Relaxed structures: MgAl2H8

Sheets with different numbers of (0001) layers were taken from layered MgAl2H8, stacked as in the bulk. Indices refer to the conventional cell of the ordered crystal (P-3m1). Each sheet stands free in vacuum, and its atoms and in-plane lattice relaxed.

MgAl2H8 (P-3m1), relaxed in r2SCAN+D3(BJ) (our DFT code) (doubtful):
{"group": "P-3m1", "cell": {"a": 5.189, "c": 5.711}, "sites": [["Al", "2d", "1/3", "2/3", 0.6975], ["H", "2d", "1/3", "2/3", 0.418], ["H", "6i", 0.1674, 0.3349, 0.8041], ["Mg", "1a", 0, 0, 0]]}

MgAl2H8 (P-3m1), relaxed in PBE+D3(BJ) (our DFT code):
{"group": "P-3m1", "cell": {"a": 5.184, "c": 5.725}, "sites": [["Al", "2d", "1/3", "2/3", 0.6942], ["H", "2d", "1/3", "2/3", 0.4138], ["H", "6i", 0.1666, 0.3332, 0.8017], ["Mg", "1a", 0, 0, 0]]}

MgAl2H8 (P-3m1), relaxed in PBEsol+D3(BJ) (VASP):
{"group": "P-3m1", "cell": {"a": 5.15, "c": 5.524}, "sites": [["Al", "2d", "1/3", "2/3", 0.6848], ["H", "2d", "1/3", "2/3", 0.3927], ["H", "6i", 0.1647, 0.3295, 0.7928], ["Mg", "1a", 0, 0, 0]]}

MgAl2H8 (P-3m1), relaxed in LDA (SIESTA):
{"group": "P-3m1", "cell": {"a": 5.176, "c": 5.642}, "sites": [["Al", "2d", "1/3", "2/3", 0.6874], ["H", "2d", "1/3", "2/3", 0.3997], ["H", "6i", 0.164, 0.328, 0.794], ["Mg", "1a", 0, 0, 0]]}

A sheet of MgAl2H8 (P-3m1), 1 layer, relaxed in r2SCAN+D3(BJ) (our DFT code):
11
Lattice="5.1865 0 0 -2.5933 4.4917 0 0 0 19.7118" pbc="T T F"
H 2.593 1.497 6.486
Al 2.593 1.497 8.061
H 1.312 0.758 8.727
H 3.874 0.758 8.727
H 2.593 2.977 8.727
Mg 0 0 9.856
H 0 1.515 10.985
H -1.281 3.734 10.985
H 1.281 3.734 10.985
Al 0 2.994 11.651
H 0 2.994 13.226

A sheet of MgAl2H8 (P-3m1), 1 layer, relaxed in PBEsol+D3(BJ) (VASP):
11
Lattice="5.1659 0 0 -2.5829 4.4738 0 0 0 19.7118" pbc="T T F"
H 2.583 1.491 6.447
Al 2.583 1.491 8.035
H 1.293 0.746 8.704
H 3.873 0.746 8.704
H 2.583 2.981 8.704
Mg 0 0 9.856
H 0 1.493 11.008
H -1.29 3.727 11.008
H 1.29 3.727 11.008
Al 0 2.983 11.677
H 0 2.983 13.264

A sheet of MgAl2H8 (P-3m1), 1 layer, relaxed in LDA (SIESTA):
11
Lattice="5.1932 0 0 -2.5966 4.4974 0 0 0 19.7118" pbc="T T F"
H 2.597 1.499 6.437
Al 2.597 1.499 8.034
H 1.294 0.747 8.699
H 3.9 0.747 8.699
H 2.597 3.004 8.699
Mg 0 0 9.856
H 0 1.494 11.013
H -1.303 3.751 11.013
H 1.303 3.751 11.013
Al 0 2.998 11.678
H 0 2.998 13.275

A sheet of MgAl2H8 (P-3m1), 2 layers, relaxed in r2SCAN+D3(BJ) (our DFT code) (doubtful):
22
Lattice="5.1837 0 0 -2.5918 4.4892 0 0 0 25.4367" pbc="T T F"
H 2.592 1.496 6.478
Al 2.592 1.496 8.051
H 1.31 0.756 8.713
H 3.874 0.756 8.713
H 2.592 2.977 8.713
Mg 0 0 9.839
H 0 1.503 10.966
H -1.29 3.738 10.966
H 1.29 3.738 10.966
Al 0 2.993 11.582
H 2.592 1.496 12.259
H 0 2.993 13.178
Al 2.592 1.496 13.855
H 1.302 0.752 14.47
H 3.882 0.752 14.47
H 2.592 2.986 14.47
Mg 0 0 15.598
H 0 1.513 16.724
H -1.282 3.733 16.724
H 1.282 3.733 16.724
Al 0 2.993 17.385
H 0 2.993 18.959

A sheet of MgAl2H8 (P-3m1), 2 layers, relaxed in PBE+D3(BJ) (our DFT code):
22
Lattice="5.1866 0 0 -2.5933 4.4918 0 0 0 25.4367" pbc="T T F"
H 2.593 1.497 6.446
Al 2.593 1.497 8.029
H 1.304 0.753 8.696
H 3.882 0.753 8.696
H 2.593 2.986 8.696
Mg 0 0 9.838
H 0 1.498 10.979
H -1.296 3.743 10.979
H 1.296 3.743 10.979
Al 0 2.995 11.601
H 2.593 1.497 12.231
H 0 2.995 13.206
Al 2.593 1.497 13.836
H 1.297 0.749 14.457
H 3.89 0.749 14.457
H 2.593 2.994 14.457
Mg 0 0 15.599
H 0 1.506 16.741
H -1.289 3.739 16.741
H 1.289 3.739 16.741
Al 0 2.995 17.407
H 0 2.995 18.991

A sheet of MgAl2H8 (P-3m1), 2 layers, relaxed in PBEsol+D3(BJ) (VASP):
22
Lattice="5.1473 0 0 -2.5737 4.4577 0 0 0 25.4367" pbc="T T F"
H 2.574 1.486 6.502
Al 2.574 1.486 8.09
H 1.285 0.742 8.754
H 3.863 0.742 8.754
H 2.574 2.974 8.754
Mg 0 0 9.906
H 0 1.47 11.063
H -1.3 3.723 11.063
H 1.3 3.723 11.063
Al 0 2.972 11.673
H 2.574 1.486 12.15
H 0 2.972 13.287
Al 2.574 1.486 13.763
H 1.273 0.735 14.374
H 3.874 0.735 14.374
H 2.574 2.988 14.374
Mg 0 0 15.53
H 0 1.483 16.683
H -1.289 3.716 16.683
H 1.289 3.716 16.683
Al 0 2.972 17.347
H 0 2.972 18.934

A sheet of MgAl2H8 (P-3m1), 2 layers, relaxed in LDA (SIESTA):
22
Lattice="5.1755 0 0 -2.5878 4.4821 0 0 0 25.4367" pbc="T T F"
H 2.588 1.494 6.452
Al 2.588 1.494 8.049
H 1.285 0.742 8.708
H 3.891 0.742 8.708
H 2.588 2.999 8.708
Mg 0 0 9.869
H 0 1.471 11.038
H -1.314 3.746 11.038
H 1.314 3.746 11.038
Al 0 2.988 11.65
H 2.588 1.494 12.163
H 0 2.988 13.274
Al 2.588 1.494 13.787
H 1.274 0.736 14.399
H 3.901 0.736 14.399
H 2.588 3.011 14.399
Mg 0 0 15.567
H 0 1.483 16.728
H -1.303 3.74 16.728
H 1.303 3.74 16.728
Al 0 2.988 17.387
H 0 2.988 18.985

A sheet of MgAl2H8 (P-3m1), 3 layers, relaxed in r2SCAN+D3(BJ) (our DFT code):
33
Lattice="5.1873 0 0 -2.5936 4.4923 0 0 0 31.1617" pbc="T T F"
H 2.594 1.497 6.505
Al 2.594 1.497 8.079
H 1.311 0.757 8.739
H 3.876 0.757 8.739
H 2.594 2.978 8.739
Mg 0 0 9.864
H 0 1.505 10.99
H -1.291 3.74 10.99
H 1.291 3.74 10.99
Al 0 2.995 11.603
H 2.594 1.497 12.26
H 0 2.995 13.199
Al 2.594 1.497 13.855
H 1.303 0.752 14.463
H 3.884 0.752 14.463
H 2.594 2.988 14.463
Mg 0 0 15.581
H 0 1.504 16.698
H -1.291 3.74 16.698
H 1.291 3.74 16.698
Al 0 2.995 17.306
H 2.594 1.497 17.962
H 0 2.995 18.902
Al 2.594 1.497 19.558
H 1.303 0.752 20.172
H 3.884 0.752 20.172
H 2.594 2.988 20.172
Mg 0 0 21.298
H 0 1.514 22.423
H -1.282 3.735 22.423
H 1.282 3.735 22.423
Al 0 2.995 23.083
H 0 2.995 24.657

A sheet of MgAl2H8 (P-3m1), 3 layers, relaxed in PBEsol+D3(BJ) (VASP):
33
Lattice="5.1367 0 0 -2.5684 4.4485 0 0 0 31.1617" pbc="T T F"
H 2.568 1.483 6.543
Al 2.568 1.483 8.131
H 1.279 0.738 8.794
H 3.858 0.738 8.794
H 2.568 2.972 8.794
Mg 0 0 9.955
H 0 1.465 11.117
H -1.3 3.716 11.117
H 1.3 3.716 11.117
Al 0 2.966 11.729
H 2.568 1.483 12.208
H 0 2.966 13.342
Al 2.568 1.483 13.822
H 1.268 0.732 14.426
H 3.869 0.732 14.426
H 2.568 2.985 14.426
Mg 0 0 15.581
H 0 1.464 16.736
H -1.301 3.717 16.736
H 1.301 3.717 16.736
Al 0 2.966 17.34
H 2.568 1.483 17.819
H 0 2.966 18.954
Al 2.568 1.483 19.433
H 1.268 0.732 20.045
H 3.868 0.732 20.045
H 2.568 2.984 20.045
Mg 0 0 21.207
H 0 1.477 22.368
H -1.29 3.71 22.368
H 1.29 3.71 22.368
Al 0 2.966 23.031
H 0 2.966 24.619

A sheet of MgAl2H8 (P-3m1), 3 layers, relaxed in LDA (SIESTA):
33
Lattice="5.1738 0 0 -2.5869 4.4807 0 0 0 31.1617" pbc="T T F"
H 2.587 1.494 6.447
Al 2.587 1.494 8.045
H 1.287 0.743 8.71
H 3.887 0.743 8.71
H 2.587 2.995 8.71
Mg 0 0 9.866
H 0 1.472 11.035
H -1.312 3.745 11.035
H 1.312 3.745 11.035
Al 0 2.987 11.65
H 2.587 1.494 12.182
H 0 2.987 13.274
Al 2.587 1.494 13.806
H 1.273 0.735 14.415
H 3.9 0.735 14.415
H 2.587 3.01 14.415
Mg 0 0 15.581
H 0 1.47 16.747
H -1.314 3.745 16.747
H 1.314 3.745 16.747
Al 0 2.987 17.355
H 2.587 1.494 17.888
H 0 2.987 18.98
Al 2.587 1.494 19.512
H 1.275 0.736 20.127
H 3.899 0.736 20.127
H 2.587 3.009 20.127
Mg 0 0 21.295
H 0 1.486 22.452
H -1.3 3.738 22.452
H 1.3 3.738 22.452
Al 0 2.987 23.117
H 0 2.987 24.715
